MgZn2Se3 (Cm)

MgZn2Se3 was modelled from MgSe (R3m) by replacing 66.7% of the Mg by Zn in an ordered pattern.

Method
We optimised the atoms and lattice with plane-wave r2SCAN, keeping the symmetry. For comparison we relaxed it with the hybrid HSE06 and PBEsol.

Computing times, on virtual CPUs of a shared AMD EPYC server
Method | k-points | One run
r2SCAN | 6×4×6 | 3.3 min on 1 CPU
PBEsol | 6×4×6 | 2.2 min on 1 CPU
r2SCAN+D3(BJ) | 6×4×6 | 61 s on 2 CPUs
DSH | 3×2×3 | 64 s on 2 CPUs
HSE06 | 4×3×4 | 84 s on 4 CPUs
One run is the wall time to compute the 12-atom cell from scratch, at fixed geometry with those k-points, plus any analysis of its bands, orbitals and charges, which differs between methods. One run of DSH leaves out the run for its permittivity. Semilocal runs correct the energies, forces and stresses of HSE06 for a coarse k-mesh, and a single run's time leaves them out.

The HSE06 k-mesh is coarse, which can put its gap about 0.05 eV off.

Properties
Property | r2SCAN | HSE06 | PBEsol
Band gap (eV) | 2.20 | 2.65 | 1.54
Formation energy (eV/atom) | −1.039 | −1.042 | −0.836
Volume per atom (Å³) | 23.91 | 24.23 | 23.59
Mean static permittivity | 8.5 | n/a | 9.2
Bulk modulus (GPa) | n/a | n/a | 58
Harmonic-mean electron mass (m_e) | 0.154 | 0.155 | 0.121

In r2SCAN the gap is direct in this ordered cell; the valence edge is mainly Se p; the conduction edge is mainly Zn s and Se s. The hybrid DSH in a DFT program disagrees on the band gap, giving 3.36 eV.

Stability
At 0 K, r2SCAN finds no imaginary vibration at the zone centre. Its r2SCAN energy of mixing from MgSe and ZnSe in the R3m structure is +14 meV/atom.

Structure
The crystal is monoclinic, Cm (No. 8), with a = 20.131 Å, b = 4.067 Å, c = 7.058 Å, β = 96.8°. Its sites are Zn 2a (0.9985, 0, 0.000), 2a (0.5011, 0, 0.502), 2a (0.1642, 0, 0.390), 2a (0.3353, 0, 0.775); Mg 2a (0.6666, 0, 0.886), 2a (0.8329, 0, 0.280); Se 2a (0.3785, 0, 0.466), 2a (0.8751, 0, 0.951), 2a (0.0408, 0, 0.347), 2a (0.5384, 0, 0.848), 2a (0.2116, 0, 0.727), 2a (0.7047, 0, 0.244). Mg has 4 Se at 2.53 to 2.56 Å; Zn has 4 Se at 2.44 to 2.50 Å.